Relaxed structures: PbSn2SSe2

Biaxial strain was applied to PbSn2SSe2 in the (11-20) plane. Positive strain is tensile. Indices refer to the conventional cell of the ordered crystal (P-3m1). The atoms and the rest of the lattice relaxed, so that the only stress is the imposed one.

PbSn2SSe2 (P-3m1), -1.2% biaxial strain in the (11-20) plane, relaxed in PBEsol (GPAW):
{"group": "C2/m", "cell": {"a": 7.157, "b": 4.221, "c": 10.131, "beta": 90.0}, "sites": [["Pb", "2a", 0, 0, 0], ["S", "2c", 0, 0, 0.5], ["Se", "4i", 0.1665, 0.5, 0.1792], ["Sn", "4i", 0.1673, 0.5, 0.6536]]}

PbSn2SSe2 (P-3m1), -2.4% biaxial strain in the (11-20) plane, relaxed in PBEsol (GPAW):
{"group": "C2/m", "cell": {"a": 7.07, "b": 4.261, "c": 10.008, "beta": 90.0}, "sites": [["Pb", "2a", 0, 0, 0], ["S", "2c", 0, 0, 0.5], ["Se", "4i", 0.1664, 0.5, 0.1795], ["Sn", "4i", 0.1677, 0.5, 0.6532]]}

PbSn2SSe2 (P-3m1), -3.6% biaxial strain in the (11-20) plane, relaxed in PBEsol (GPAW):
{"group": "C2/m", "cell": {"a": 6.983, "b": 4.303, "c": 9.885, "beta": 90.0}, "sites": [["Pb", "2a", 0, 0, 0], ["S", "2c", 0, 0, 0.5], ["Se", "4i", 0.1663, 0.5, 0.1797], ["Sn", "4i", 0.1679, 0.5, 0.6527]]}

PbSn2SSe2 (P-3m1), -3.6% biaxial strain in the (11-20) plane, other dimensions held, relaxed in PBEsol (GPAW):
{"group": "C2/m", "cell": {"a": 6.983, "b": 4.182, "c": 9.885, "beta": 90.0}, "sites": [["Pb", "2a", 0, 0, 0], ["S", "2c", 0, 0, 0.5], ["Se", "4i", 0.1666, 0.5, 0.1801], ["Sn", "4i", 0.1672, 0.5, 0.6526]]}
